Relaxed structures: Y2Mo2O7

In Y2Mo2O7, one O atom in 28 (next to 4 Y) was replaced by C, Si or Ge. All runs used one cell of 44 atoms, in which the atoms and the lattice relaxed.

Y2Mo2O7 (I41/amd), spin-polarized, relaxed in PBEsol:
{"group": "I4_1/amd", "origin": 2, "cell": {"a": 7.217, "c": 10.208}, "sites": [["Mo", "8d", 0, 0, 0.5], ["O", "4a", 0, 0.25, 0.875], ["O", "8e", 0, 0.25, 0.1625], ["O", "16g", 0.2123, 0.0377, 0.375], ["Y", "8c", 0, 0, 0]]}

C substituting for O (next to 4 Y) in Y2Mo2O7 (I41/amd), 1 in 28, spin-polarized, relaxed in PBEsol:
44
Lattice="0.007 -5.1189 -5.1215 0.0071 -5.119 5.1216 -10.2724 0.0142 -0.0001" pbc="T T T"
O -0.001 -5.102 -2.969
O -2.53 -5.618 -2.553
O -7.695 -4.787 -2.583
C -2.562 -2.557 -2.542
O -5.122 -5.088 -2.133
Y -8.972 -6.388 -1.287
Mo -3.867 -6.404 -1.307
Y -1.35 -3.915 -1.321
Mo -6.434 -3.84 -1.297
O -2.555 -7.676 -0.517
O -7.698 -2.55 -0.34
O -5.169 -10.226 -0.001
O 0.003 -8.117 0.012
O -5.113 -7.236 0.011
O -10.213 -5.112 -0.001
O -7.322 -5.106 -0.019
O -2.985 -5.104 -0.018
O -5.126 -2.997 -0.042
O 0.002 -2.119 -0.043
O -7.691 -7.669 0.323
O -2.561 -2.557 0.709
Mo -8.962 -8.967 1.237
Y -3.719 -8.984 1.246
Mo -6.419 -6.37 1.237
Y -1.39 -6.369 1.246
Y -8.975 -3.828 1.269
Mo -3.882 -3.833 1.258
Y -6.42 -1.272 1.269
Mo -1.24 -1.28 1.259
O -5.115 -5.131 2.152
O -9.438 -7.676 2.542
O -5.943 -7.66 2.542
O -7.694 -5.431 2.538
O -4.808 -2.553 2.544
O -0.315 -2.56 2.544
O -2.587 -4.616 2.569
O -7.698 -2.55 2.557
O 0.005 -5.145 2.988
Mo -8.955 -6.377 3.825
Y -3.767 -6.316 3.798
Y -6.416 -3.829 3.835
Mo -1.249 -3.828 3.814
O -8.067 -5.112 5.103
O -2.131 -5.128 5.103
